Relaxed structures: Ti6Zn2AlIn3

In Ti6Zn2AlIn3, every Ti atom was replaced by Zr or Ta. Each began in the structure of Ti6Zn2AlIn3, and the atoms and the lattice relaxed within its symmetry.

Ti6Zn2AlIn3 (I4mm), relaxed in optB88-vdW (VASP):
{"group": "I4mm", "cell": {"a": 4.123, "c": 24.476}, "sites": [["Al", "2a", 0, 0, 0.9119], ["In", "2a", 0, 0, 0.0861], ["In", "2a", 0, 0, 0.412], ["In", "2a", 0, 0, 0.5861], ["Ti", "4b", 0, 0.5, 0.1774], ["Ti", "4b", 0, 0.5, 0.3277], ["Ti", "4b", 0, 0.5, 0.4954], ["Zn", "2a", 0, 0, 0.2517], ["Zn", "2a", 0, 0, 0.7514]]}

Ti6Zn2AlIn3 (I4mm), relaxed in OFR2 (VASP):
{"group": "I4mm", "cell": {"a": 4.092, "c": 24.244}, "sites": [["Al", "2a", 0, 0, 0.9119], ["In", "2a", 0, 0, 0.0863], ["In", "2a", 0, 0, 0.4119], ["In", "2a", 0, 0, 0.5863], ["Ti", "4b", 0, 0.5, 0.1775], ["Ti", "4b", 0, 0.5, 0.3272], ["Ti", "4b", 0, 0.5, 0.4957], ["Zn", "2a", 0, 0, 0.2516], ["Zn", "2a", 0, 0, 0.7513]]}

Ti6Zn2AlIn3 (I4mm), relaxed in r2SCAN+D3(BJ)+SOC (our DFT code):
{"group": "I4mm", "cell": {"a": 4.088, "c": 24.209}, "sites": [["Al", "2a", 0, 0, 0.9118], ["In", "2a", 0, 0, 0.0863], ["In", "2a", 0, 0, 0.4118], ["In", "2a", 0, 0, 0.5863], ["Ti", "4b", 0, 0.5, 0.1776], ["Ti", "4b", 0, 0.5, 0.3272], ["Ti", "4b", 0, 0.5, 0.4956], ["Zn", "2a", 0, 0, 0.2516], ["Zn", "2a", 0, 0, 0.7514]]}

Ti6Zn2AlIn3 (I4mm), relaxed in HSE06 (our DFT code):
{"group": "I4mm", "cell": {"a": 4.101, "c": 24.61}, "sites": [["Al", "2a", 0, 0, 0.9124], ["In", "2a", 0, 0, 0.0858], ["In", "2a", 0, 0, 0.4124], ["In", "2a", 0, 0, 0.5856], ["Ti", "4b", 0, 0.5, 0.1765], ["Ti", "4b", 0, 0.5, 0.3284], ["Ti", "4b", 0, 0.5, 0.4957], ["Zn", "2a", 0, 0, 0.2515], ["Zn", "2a", 0, 0, 0.751]]}

Zr6Zn2AlIn3 (I4mm), relaxed in PBEsol (our DFT code):
{"group": "I4mm", "cell": {"a": 4.34, "c": 25.066}, "sites": [["Al", "2a", 0, 0, 0.9119], ["In", "2a", 0, 0, 0.0862], ["In", "2a", 0, 0, 0.412], ["In", "2a", 0, 0, 0.5862], ["Zn", "2a", 0, 0, 0.2515], ["Zn", "2a", 0, 0, 0.7513], ["Zr", "4b", 0, 0.5, 0.1776], ["Zr", "4b", 0, 0.5, 0.3273], ["Zr", "4b", 0, 0.5, 0.4956]]}

Zr6Zn2AlIn3 (I4mm), relaxed in HSE06 (our DFT code):
{"group": "I4mm", "cell": {"a": 4.384, "c": 25.33}, "sites": [["Al", "2a", 0, 0, 0.9121], ["In", "2a", 0, 0, 0.0859], ["In", "2a", 0, 0, 0.4122], ["In", "2a", 0, 0, 0.5859], ["Zn", "2a", 0, 0, 0.2514], ["Zn", "2a", 0, 0, 0.7511], ["Zr", "4b", 0, 0.5, 0.1774], ["Zr", "4b", 0, 0.5, 0.3281], ["Zr", "4b", 0, 0.5, 0.4952]]}

Ta6Zn2AlIn3 (I4mm), relaxed in PBEsol (our DFT code):
{"group": "I4mm", "cell": {"a": 4.071, "c": 25.121}, "sites": [["Al", "2a", 0, 0, 0.9118], ["In", "2a", 0, 0, 0.087], ["In", "2a", 0, 0, 0.4115], ["In", "2a", 0, 0, 0.5874], ["Ta", "4b", 0, 0.5, 0.177], ["Ta", "4b", 0, 0.5, 0.3257], ["Ta", "4b", 0, 0.5, 0.4973], ["Zn", "2a", 0, 0, 0.2512], ["Zn", "2a", 0, 0, 0.7513]]}

Ta6Zn2AlIn3 (I4mm), relaxed in optB88-vdW (VASP):
{"group": "I4mm", "cell": {"a": 4.112, "c": 25.484}, "sites": [["Al", "2a", 0, 0, 0.9119], ["In", "2a", 0, 0, 0.0868], ["In", "2a", 0, 0, 0.4116], ["In", "2a", 0, 0, 0.5872], ["Ta", "4b", 0, 0.5, 0.1768], ["Ta", "4b", 0, 0.5, 0.326], ["Ta", "4b", 0, 0.5, 0.497], ["Zn", "2a", 0, 0, 0.2513], ["Zn", "2a", 0, 0, 0.7514]]}

Ta6Zn2AlIn3 (I4mm), relaxed in OFR2 (VASP):
{"group": "I4mm", "cell": {"a": 4.074, "c": 25.178}, "sites": [["Al", "2a", 0, 0, 0.9118], ["In", "2a", 0, 0, 0.0869], ["In", "2a", 0, 0, 0.4116], ["In", "2a", 0, 0, 0.5873], ["Ta", "4b", 0, 0.5, 0.1769], ["Ta", "4b", 0, 0.5, 0.3258], ["Ta", "4b", 0, 0.5, 0.4972], ["Zn", "2a", 0, 0, 0.2513], ["Zn", "2a", 0, 0, 0.7514]]}

Ta6Zn2AlIn3 (I4mm), relaxed in r2SCAN+D3(BJ)+SOC (our DFT code):
{"group": "I4mm", "cell": {"a": 4.075, "c": 25.127}, "sites": [["Al", "2a", 0, 0, 0.9117], ["In", "2a", 0, 0, 0.0869], ["In", "2a", 0, 0, 0.4115], ["In", "2a", 0, 0, 0.5873], ["Ta", "4b", 0, 0.5, 0.1769], ["Ta", "4b", 0, 0.5, 0.3259], ["Ta", "4b", 0, 0.5, 0.4971], ["Zn", "2a", 0, 0, 0.2513], ["Zn", "2a", 0, 0, 0.7514]]}

Ta6Zn2AlIn3 (I4mm), relaxed in HSE06 (our DFT code):
{"group": "I4mm", "cell": {"a": 4.092, "c": 25.41}, "sites": [["Al", "2a", 0, 0, 0.9121], ["In", "2a", 0, 0, 0.0865], ["In", "2a", 0, 0, 0.4119], ["In", "2a", 0, 0, 0.587], ["Ta", "4b", 0, 0.5, 0.1763], ["Ta", "4b", 0, 0.5, 0.3264], ["Ta", "4b", 0, 0.5, 0.4972], ["Zn", "2a", 0, 0, 0.2512], ["Zn", "2a", 0, 0, 0.7514]]}

Zr6Zn2AlIn3 (I4mm), held on the lattice of Ti6Zn2AlIn3, relaxed in r2SCAN (our DFT code):
{"group": "I4mm", "cell": {"a": 4.117, "c": 24.368}, "sites": [["Al", "2a", 0, 0, 0.9121], ["In", "2a", 0, 0, 0.086], ["In", "2a", 0, 0, 0.4122], ["In", "2a", 0, 0, 0.5861], ["Zn", "2a", 0, 0, 0.2516], ["Zn", "2a", 0, 0, 0.7514], ["Zr", "4b", 0, 0.5, 0.1767], ["Zr", "4b", 0, 0.5, 0.3276], ["Zr", "4b", 0, 0.5, 0.4959]]}

Zr6Zn2AlIn3 (I4mm), held on the lattice of Ti6Zn2AlIn3, relaxed in PBEsol (our DFT code):
{"group": "I4mm", "cell": {"a": 4.083, "c": 24.174}, "sites": [["Al", "2a", 0, 0, 0.9122], ["In", "2a", 0, 0, 0.086], ["In", "2a", 0, 0, 0.4123], ["In", "2a", 0, 0, 0.5861], ["Zn", "2a", 0, 0, 0.2516], ["Zn", "2a", 0, 0, 0.7515], ["Zr", "4b", 0, 0.5, 0.1765], ["Zr", "4b", 0, 0.5, 0.3276], ["Zr", "4b", 0, 0.5, 0.4961]]}

Zr6Zn2AlIn3 (I4mm), held on the lattice of Ti6Zn2AlIn3, relaxed in HSE06 (our DFT code):
{"group": "I4mm", "cell": {"a": 4.103, "c": 24.594}, "sites": [["Al", "2a", 0, 0, 0.9124], ["In", "2a", 0, 0, 0.0858], ["In", "2a", 0, 0, 0.4125], ["In", "2a", 0, 0, 0.5858], ["Zn", "2a", 0, 0, 0.2516], ["Zn", "2a", 0, 0, 0.7514], ["Zr", "4b", 0, 0.5, 0.1761], ["Zr", "4b", 0, 0.5, 0.3283], ["Zr", "4b", 0, 0.5, 0.4959]]}
